Crystal record: Y4CoPt6Ga6 (Im-3m)

The starting structure is that of Er4PdGa12 (Im-3m), with Pd replaced by Co, the Ga on one of its sites replaced by Pt, and Er replaced by Y.

Method
VASP relaxed the atoms and the lattice in PBE, with PBE PAW potentials (Co, Ga_d, Y_sv, Pt), a 520 eV cutoff, Gaussian smearing of 0.1 eV and 5×5×5 k-points along the computed cell's own vectors. The spins are collinear and spin–orbit coupling is left out, so no moment has an orbital part. An atom's moment is the part within a sphere round it, so the atoms' moments needn't add up to the cell's.

Computing times, on virtual CPUs of a shared server
Method | k-points | Work | Runs | Total CPU time
PBE (VASP) | 5×5×5 | 1 cell of 17 atoms, relaxed | 2 | 30 min
A total includes any relaxation, mostly from another method's geometry, and further runs for band edges, spin states, other properties or references, whose cells and meshes can differ.

The PBE formation energy is against the pure elements, each relaxed by the same method, and has no fitted corrections. In a test on known compounds, such values lay typically 0.05 eV per atom from measured enthalpies, and over 0.18 in one case of ten. It doesn't show whether the crystal is stable against other compounds.

Structure
The crystal is cubic, Im-3m (No. 229), with a = 8.485 Å. These and the sites are of the conventional cell, and the computed one has 17 atoms.

Element | Site | Position | Spin moment in PBE (μB)
Co | 2a | 0, 0, 0 | 0.04
Ga | 12e | 0, 0, 0.3102 | 0.00
Y | 8c | 1/4, 1/4, 1/4 | 0.00
Pt | 12d | 0, 1/4, 1/2 | 0.00

Results
Property | Method and value
Net spin moment of the 17-atom cell | PBE gives 0.03 μB
Formation energy | PBE gives −0.921 eV/atom
Volume | PBE gives 17.97 Å³ per atom

In PBE the state given has no atom with a moment of 0.1 μB or more, and no gap or one of under 0.1 eV. Its spins started with sizes of 2.5 μB on Co. The crystal was relaxed from a start with parallel spins. No antiparallel start was tried, and one might keep its moments. The relaxation kept the symmetry of the atoms and their starting spins. Any distortions of under 0.02 Å were then averaged out.